Th2N2Se (I4/mmm)

This crystal was built from Th2N2Te (I4/mmm) by replacing Te by Se.

Method
The geometry is from r2SCAN (our DFT code, 500 eV cutoff) under symmetry constraints. Single-point runs followed with mBJ (VASP). Values from PBEsol (our DFT code) and the machine-learned potential SevenNet-0+D3(BJ) follow a separate relaxation.

Computing times, on virtual CPUs of a shared Intel Xeon (Granite Rapids) server
Method | k-points | One run
r2SCAN (our DFT code) | 7×7×7 | 30 s on 1 CPU
PBEsol (our DFT code) | 7×7×7 | 18 s on 1 CPU
mBJ (VASP) | 7×7×7 | not given
HSE03 (VASP) | 4×4×4 | not given
SevenNet-0+D3(BJ) | n/a | under 1 s on 1 CPU
One run is the wall time to compute the 5-atom cell from scratch, at fixed geometry with those k-points, plus any analysis of its bands, orbitals and charges, which differs between methods.

Spin-orbit coupling is left out of the properties listed below, though the crystal holds Th.

Properties
Property | r2SCAN | PBEsol | SevenNet-0+D3(BJ) | mBJ
Band gap (eV) | 2.28 | 1.74 | n/a | 2.64
Formation energy (eV/atom) | −2.171 | −1.953 | −2.004 | n/a
Volume per atom (Å³) | 20.60 | 19.81 | 20.30 | n/a
Mean static permittivity | 47.8 | 42.5 | n/a | n/a
Bulk modulus (GPa) | n/a | 87 | 89 | n/a
Harmonic-mean electron mass (m_e) | n/a | n/a | n/a | 1.013
Harmonic-mean hole mass (m_e) | 0.44 | 0.39 | n/a | 0.52
Long-wavelength refractive index | 2.78 | 3.01 | n/a | n/a
Shear modulus (GPa) | n/a | 28 | 27 | n/a
Highest TO phonon at Γ (cm⁻¹) | 568 | 569 | 559 | n/a

In r2SCAN the valence edge is mainly Se p and N p. All-electron LDA in the program Elk disagrees on the harmonic-mean electron mass, giving 0.313 m_e.

Stability
At 0 K, r2SCAN finds no imaginary vibration at the zone centre.

Structure
{"space_group": "I4/mmm (No. 139)", "abc_angstrom": [4.02, 4.02, 12.75], "angles": [90, 90, 90], "sites": [["N", "4d", 0, 0.5, 0.25], ["Se", "2a", 0, 0, 0], ["Th", "4e", 0, 0, 0.342]]}